Relaxed structures: Mg5In4Ga

In Mg5In4Ga, one In atom in 16 (site 2 of 2) was replaced by Cd or Pb. All runs used one cell of 40 atoms, in which the atoms and the lattice relaxed.

Mg5In4Ga (P4/mmm), relaxed in r2SCAN:
{"group": "P4/mmm", "cell": {"a": 3.203, "c": 21.318}, "sites": [["Ga", "1d", 0.5, 0.5, 0.5], ["In", "2h", 0.5, 0.5, 0.1021], ["In", "2h", 0.5, 0.5, 0.3067], ["Mg", "1a", 0, 0, 0], ["Mg", "2g", 0, 0, 0.2041], ["Mg", "2g", 0, 0, 0.4118]]}

Mg5In4Ga (P4/mmm), relaxed in PBEsol:
{"group": "P4/mmm", "cell": {"a": 3.201, "c": 21.168}, "sites": [["Ga", "1d", 0.5, 0.5, 0.5], ["In", "2h", 0.5, 0.5, 0.1021], ["In", "2h", 0.5, 0.5, 0.3066], ["Mg", "1a", 0, 0, 0], ["Mg", "2g", 0, 0, 0.2042], ["Mg", "2g", 0, 0, 0.4111]]}

Cd substituting for In (site 2 of 2) in Mg5In4Ga (P4/mmm), 1 in 16, relaxed in r2SCAN:
{"group": "I4mm", "cell": {"a": 6.392, "c": 42.645}, "sites": [["Cd", "2a", 0, 0, 0.4036], ["Ga", "2a", 0, 0, 0.4998], ["Ga", "2a", 0, 0, 0.9994], ["Ga", "4b", 0, 0.5, 0.4998], ["In", "2a", 0, 0, 0.0966], ["In", "2a", 0, 0, 0.1992], ["In", "2a", 0, 0, 0.301], ["In", "2a", 0, 0, 0.5965], ["In", "2a", 0, 0, 0.699], ["In", "2a", 0, 0, 0.8015], ["In", "2a", 0, 0, 0.9034], ["In", "4b", 0, 0.5, 0.0965], ["In", "4b", 0, 0.5, 0.1991], ["In", "4b", 0, 0.5, 0.3012], ["In", "4b", 0, 0.5, 0.4035], ["Mg", "8c", 0.2487, 0.2487, 0.3527], ["Mg", "8c", 0.2489, 0.2489, 0.4555], ["Mg", "8c", 0.2497, 0.2497, 0.75], ["Mg", "8c", 0.2499, 0.2499, 0.0439], ["Mg", "8c", 0.2499, 0.2499, 0.1479]]}

Cd substituting for In (site 2 of 2) in Mg5In4Ga (P4/mmm), 1 in 16, relaxed in PBEsol:
{"group": "I4mm", "cell": {"a": 6.397, "c": 42.231}, "sites": [["Cd", "2a", 0, 0, 0.4034], ["Ga", "2a", 0, 0, 0.4998], ["Ga", "2a", 0, 0, 0.9992], ["Ga", "4b", 0, 0.5, 0.4996], ["In", "2a", 0, 0, 0.0967], ["In", "2a", 0, 0, 0.1991], ["In", "2a", 0, 0, 0.3012], ["In", "2a", 0, 0, 0.5966], ["In", "2a", 0, 0, 0.6991], ["In", "2a", 0, 0, 0.8015], ["In", "2a", 0, 0, 0.9033], ["In", "4b", 0, 0.5, 0.0966], ["In", "4b", 0, 0.5, 0.1991], ["In", "4b", 0, 0.5, 0.3014], ["In", "4b", 0, 0.5, 0.4034], ["Mg", "8c", 0.2486, 0.2486, 0.455], ["Mg", "8c", 0.2487, 0.2487, 0.3527], ["Mg", "8c", 0.2497, 0.2497, 0.0441], ["Mg", "8c", 0.2499, 0.2499, 0.7502], ["Mg", "8c", 0.25, 0.25, 0.1479]]}

Pb substituting for In (site 2 of 2) in Mg5In4Ga (P4/mmm), 1 in 16, relaxed in r2SCAN:
{"group": "I4mm", "cell": {"a": 6.43, "c": 42.629}, "sites": [["Ga", "2a", 0, 0, 0.0009], ["Ga", "2a", 0, 0, 0.5003], ["Ga", "4b", 0, 0.5, 0.0005], ["In", "2a", 0, 0, 0.0969], ["In", "2a", 0, 0, 0.1987], ["In", "2a", 0, 0, 0.3008], ["In", "2a", 0, 0, 0.597], ["In", "2a", 0, 0, 0.6987], ["In", "2a", 0, 0, 0.8004], ["In", "2a", 0, 0, 0.9033], ["In", "4b", 0, 0.5, 0.0968], ["In", "4b", 0, 0.5, 0.1988], ["In", "4b", 0, 0.5, 0.3006], ["In", "4b", 0, 0.5, 0.4032], ["Mg", "8c", 0.2477, 0.2477, 0.8513], ["Mg", "8c", 0.2481, 0.2481, 0.9566], ["Mg", "8c", 0.2496, 0.2496, 0.5446], ["Mg", "8c", 0.2499, 0.2499, 0.2496], ["Mg", "8c", 0.25, 0.25, 0.6479], ["Pb", "2a", 0, 0, 0.4032]]}

Pb substituting for In (site 2 of 2) in Mg5In4Ga (P4/mmm), 1 in 16, relaxed in PBEsol:
{"group": "I4mm", "cell": {"a": 6.423, "c": 42.345}, "sites": [["Ga", "2a", 0, 0, 0.001], ["Ga", "2a", 0, 0, 0.5004], ["Ga", "4b", 0, 0.5, 0.0006], ["In", "2a", 0, 0, 0.097], ["In", "2a", 0, 0, 0.1987], ["In", "2a", 0, 0, 0.3007], ["In", "2a", 0, 0, 0.597], ["In", "2a", 0, 0, 0.6987], ["In", "2a", 0, 0, 0.8002], ["In", "2a", 0, 0, 0.9033], ["In", "4b", 0, 0.5, 0.0969], ["In", "4b", 0, 0.5, 0.1988], ["In", "4b", 0, 0.5, 0.3005], ["In", "4b", 0, 0.5, 0.4032], ["Mg", "8c", 0.2476, 0.2476, 0.8512], ["Mg", "8c", 0.248, 0.248, 0.9564], ["Mg", "8c", 0.2496, 0.2496, 0.545], ["Mg", "8c", 0.2499, 0.2499, 0.2496], ["Mg", "8c", 0.25, 0.25, 0.1479], ["Pb", "2a", 0, 0, 0.4031]]}
